Relaxed structures: Mo3Nb2VS12

Biaxial strain was applied to a sheet of Mo3Nb2VS12 in its plane. Positive strain is tensile. Only the atoms relaxed in the strained cells.

A sheet of Mo3Nb2VS12, -3% biaxial strain in its plane, relaxed in PBE:
18
Lattice="-6.3043 5.4732 0 -3.1499 -5.4705 0 0 0 16.1124" pbc="T T F"
S -3.148 -3.695 6.462
S -7.938 -0.939 6.494
S -4.736 -0.905 6.454
S -1.508 -0.95 6.498
S -6.311 1.845 6.525
S -3.144 1.761 6.467
Nb -6.32 -1.844 8.056
Nb -3.143 -1.834 8.056
Mo -7.888 0.883 8.056
Mo -4.731 0.894 8.056
Mo -1.563 0.87 8.056
V -6.296 3.657 8.056
S -7.938 -0.939 9.619
S -1.508 -0.95 9.615
S -6.311 1.845 9.587
S -3.144 1.761 9.645
S -3.148 -3.695 9.651
S -4.736 -0.905 9.658

A sheet of Mo3Nb2VS12, -1.5% biaxial strain in its plane, relaxed in PBE:
18
Lattice="-6.4018 5.5578 0 -3.1986 -5.5551 0 0 0 16.1124" pbc="T T F"
S -3.196 -3.753 6.487
S -8.06 -0.953 6.511
S -1.531 -0.964 6.515
S -4.81 -0.917 6.472
S -3.193 1.787 6.49
S -6.408 1.873 6.544
Nb -6.417 -1.868 8.056
Nb -3.193 -1.856 8.056
Mo -8.01 0.893 8.056
Mo -4.804 0.904 8.056
Mo -1.588 0.881 8.056
V -6.393 3.712 8.056
S -3.196 -3.753 9.625
S -8.06 -0.953 9.601
S -1.531 -0.964 9.597
S -4.81 -0.917 9.641
S -3.193 1.787 9.622
S -6.408 1.873 9.569

A sheet of Mo3Nb2VS12, +1.5% biaxial strain in its plane, relaxed in PBE:
18
Lattice="-6.5968 5.7271 0 -3.296 -5.7243 0 0 0 16.1124" pbc="T T F"
S -3.293 -3.87 6.526
S -8.305 -0.979 6.543
S -1.579 -0.99 6.546
S -4.955 -0.943 6.504
S -3.293 1.839 6.529
S -6.602 1.926 6.575
Nb -6.61 -1.918 8.056
Nb -3.29 -1.908 8.056
Mo -8.255 0.918 8.056
Mo -4.951 0.927 8.056
Mo -1.635 0.905 8.056
V -6.591 3.824 8.056
S -6.602 1.926 9.538
S -3.293 -3.87 9.586
S -8.305 -0.979 9.569
S -1.579 -0.99 9.567
S -4.955 -0.943 9.608
S -3.293 1.839 9.583

A sheet of Mo3Nb2VS12, +3% biaxial strain in its plane, relaxed in PBE:
18
Lattice="-6.6943 5.8117 0 -3.3447 -5.8089 0 0 0 16.1124" pbc="T T F"
S -3.341 -3.929 6.543
S -5.028 -0.955 6.519
S -3.342 1.866 6.546
S -8.426 -0.992 6.558
S -1.604 -1.002 6.56
S -6.699 1.951 6.588
Nb -6.706 -1.944 8.056
Nb -3.338 -1.936 8.056
Mo -8.377 0.932 8.056
Mo -5.024 0.938 8.056
Mo -1.659 0.919 8.056
V -6.69 3.88 8.056
S -6.699 1.951 9.524
S -3.341 -3.929 9.57
S -8.426 -0.992 9.555
S -5.028 -0.955 9.594
S -1.604 -1.002 9.553
S -3.342 1.866 9.566
